Relaxed structures: Ca2PtP

The outermost plane of Ca on both faces of a (010) film of Ca2PtP was replaced by Sr, Y or Ba. The film has 16 atoms in its cell. They relaxed, at the in-plane lattice that an earlier step gave it.

A (010) film of Ca2PtP, about 9 Å thick (on the ordered crystal's own axes), relaxed in PBEsol (our DFT code):
16
Lattice="9.7691 0 0 0 4.2797 0 0 0 19.4254" pbc="T T F"
P 8.542 2.14 6.528
Ca 5.269 0 6.688
Pt 8.013 0 6.849
Ca 1.664 2.14 6.789
Pt 2.704 0 8.322
P 4.279 2.14 8.274
Ca 7.093 2.14 9.013
Ca 9.682 0 9.093
Ca 4.798 0 10.332
Ca 2.208 2.14 10.413
Pt 7.588 0 11.103
P 9.164 2.14 11.151
Pt 3.129 0 12.576
Ca 6.548 2.14 12.636
Ca 0.384 0 12.738
P 3.657 2.14 12.898

A (010) film of Ca2PtP, about 9 Å thick (on the ordered crystal's own axes), relaxed in vdW-DF3-opt1 (Quantum ESPRESSO):
16
Lattice="9.7691 0 0 0 4.2797 0 0 0 19.4254" pbc="T T F"
P 8.563 2.14 6.552
Ca 5.254 0 6.691
Ca 1.685 2.14 6.78
Pt 7.997 0 6.863
Pt 2.649 0 8.326
P 4.332 2.14 8.293
Ca 7.097 2.14 9.035
Ca 9.668 0 9.102
Ca 4.784 0 10.323
Ca 2.212 2.14 10.39
Pt 7.533 0 11.099
P 9.216 2.14 11.132
Pt 3.113 0 12.562
Ca 6.57 2.14 12.646
Ca 0.369 0 12.734
P 3.678 2.14 12.873

A (010) film of Ca2PtP, about 9 Å thick (on the ordered crystal's own axes), with Sr for the outermost Ca, relaxed in PBEsol (our DFT code):
16
Lattice="9.7691 0 0 0 4.2797 0 0 0 19.3872" pbc="T T F"
P 8.025 2.14 6.235
Sr 5.498 0 6.38
Sr 1.355 2.14 6.618
Pt 8.469 0 6.793
P 4.23 2.14 8.15
Pt 2.732 0 8.295
Ca 7.19 2.14 9.001
Ca 9.745 0 9.261
Ca 4.86 0 10.126
Ca 2.306 2.14 10.386
Pt 7.616 0 11.093
P 9.114 2.14 11.237
Pt 3.585 0 12.594
Sr 6.24 2.14 12.769
Sr 0.614 0 13.007
P 3.141 2.14 13.152

A (010) film of Ca2PtP, about 9 Å thick (on the ordered crystal's own axes), with Sr for the outermost Ca, relaxed in vdW-DF3-opt1 (Quantum ESPRESSO):
16
Lattice="9.7691 0 0 0 4.2797 0 0 0 19.3872" pbc="T T F"
P 8.031 2.14 6.233
Sr 5.51 0 6.372
Sr 1.353 2.14 6.646
Pt 8.479 0 6.821
P 4.315 2.14 8.149
Pt 2.64 0 8.321
Ca 7.195 2.14 9.018
Ca 9.721 0 9.304
Ca 4.837 0 10.083
Ca 2.311 2.14 10.369
Pt 7.524 0 11.066
P 9.199 2.14 11.238
Pt 3.595 0 12.566
Sr 6.238 2.14 12.742
Sr 0.626 0 13.015
P 3.146 2.14 13.154

A (010) film of Ca2PtP, about 9 Å thick (on the ordered crystal's own axes), with Sr for the outermost Ca, relaxed in r2SCAN (our DFT code):
16
Lattice="9.7691 0 0 0 4.2797 0 0 0 19.3872" pbc="T T F"
P 8.053 2.14 6.205
Sr 5.512 0 6.324
Sr 1.373 2.14 6.614
Pt 8.485 0 6.762
P 4.311 2.14 8.129
Pt 2.631 0 8.324
Ca 7.18 2.14 9.005
Ca 9.701 0 9.289
Ca 4.816 0 10.098
Ca 2.296 2.14 10.382
Pt 7.516 0 11.063
P 9.196 2.14 11.259
Pt 3.6 0 12.626
Sr 6.257 2.14 12.774
Sr 0.627 0 13.063
P 3.168 2.14 13.182

A (010) film of Ca2PtP, about 9 Å thick (on the ordered crystal's own axes), with Y for the outermost Ca, relaxed in PBEsol (our DFT code):
16
Lattice="9.7691 0 0 0 4.2797 0 0 0 19.3872" pbc="T T F"
Y 5.187 0 6.727
Y 1.699 2.14 6.664
P 8.698 2.14 6.656
Pt 7.865 0 6.806
Pt 2.668 0 8.151
P 4.36 2.14 8.303
Ca 9.658 0 8.966
Ca 7.111 2.14 9.041
Ca 2.227 2.14 10.346
Ca 4.774 0 10.421
P 9.245 2.14 11.084
Pt 7.552 0 11.236
Pt 2.98 0 12.581
Y 0.302 0 12.66
P 3.813 2.14 12.731
Y 6.584 2.14 12.723

A (010) film of Ca2PtP, about 9 Å thick (on the ordered crystal's own axes), with Y for the outermost Ca, relaxed in vdW-DF3-opt1 (Quantum ESPRESSO):
16
Lattice="9.7691 0 0 0 4.2797 0 0 0 19.3872" pbc="T T F"
Y 1.708 2.14 6.647
Y 5.167 0 6.721
P 8.711 2.14 6.656
Pt 7.848 0 6.815
Pt 2.637 0 8.165
P 4.393 2.14 8.333
Ca 9.658 0 8.96
Ca 7.123 2.14 9.042
Ca 2.239 2.14 10.345
Ca 4.773 0 10.427
P 9.278 2.14 11.054
Pt 7.522 0 11.222
Pt 2.963 0 12.573
Y 0.282 0 12.666
P 3.826 2.14 12.731
Y 6.593 2.14 12.741

A (010) film of Ca2PtP, about 9 Å thick (on the ordered crystal's own axes), with Y for the outermost Ca, relaxed in r2SCAN (our DFT code):
16
Lattice="9.7691 0 0 0 4.2797 0 0 0 19.3872" pbc="T T F"
Y 1.691 2.14 6.588
P 8.678 2.14 6.616
Y 5.182 0 6.688
Pt 7.863 0 6.759
Pt 2.637 0 8.099
P 4.403 2.14 8.315
Ca 9.655 0 8.95
Ca 7.136 2.14 9.052
Ca 2.251 2.14 10.335
Ca 4.77 0 10.437
P 9.288 2.14 11.072
Pt 7.522 0 11.288
Pt 2.979 0 12.628
Y 0.297 0 12.699
P 3.793 2.14 12.771
Y 6.576 2.14 12.799

A (010) film of Ca2PtP, about 9 Å thick (on the ordered crystal's own axes), with Ba for the outermost Ca, relaxed in PBEsol (our DFT code):
16
Lattice="9.7691 0 0 0 4.2797 0 0 0 19.3872" pbc="T T F"
Ba 5.466 0 6.173
P 7.999 2.14 6.228
Ba 1.426 2.14 6.45
Pt 8.493 0 6.764
P 4.228 2.14 8.189
Pt 2.729 0 8.329
Ca 7.168 2.14 8.971
Ca 9.737 0 9.245
Ca 4.853 0 10.142
Ca 2.283 2.14 10.416
Pt 7.613 0 11.058
P 9.113 2.14 11.198
Pt 3.608 0 12.623
Ba 6.31 2.14 12.937
Ba 0.582 0 13.214
P 3.114 2.14 13.159

A (010) film of Ca2PtP, about 9 Å thick (on the ordered crystal's own axes), with Ba for the outermost Ca, relaxed in vdW-DF3-opt1 (Quantum ESPRESSO):
16
Lattice="9.7691 0 0 0 4.2797 0 0 0 19.3872" pbc="T T F"
Ba 5.456 0 6.153
P 7.997 2.14 6.224
Ba 1.434 2.14 6.463
Pt 8.488 0 6.795
P 4.309 2.14 8.193
Pt 2.656 0 8.346
Ca 7.179 2.14 8.987
Ca 9.725 0 9.278
Ca 4.84 0 10.109
Ca 2.295 2.14 10.4
Pt 7.54 0 11.041
P 9.194 2.14 11.194
Pt 3.604 0 12.592
Ba 6.319 2.14 12.924
Ba 0.572 0 13.234
P 3.113 2.14 13.163

A (010) film of Ca2PtP, about 9 Å thick (on the ordered crystal's own axes), with Ba for the outermost Ca, relaxed in r2SCAN (our DFT code):
16
Lattice="9.7691 0 0 0 4.2797 0 0 0 19.3872" pbc="T T F"
Ba 5.459 0 6.096
P 8.016 2.14 6.203
Ba 1.452 2.14 6.423
Pt 8.484 0 6.746
P 4.304 2.14 8.176
Pt 2.656 0 8.337
Ca 7.165 2.14 8.98
Ca 9.71 0 9.262
Ca 4.825 0 10.125
Ca 2.28 2.14 10.407
Pt 7.54 0 11.05
P 9.189 2.14 11.211
Pt 3.6 0 12.642
Ba 6.336 2.14 12.964
P 3.131 2.14 13.184
Ba 0.574 0 13.291
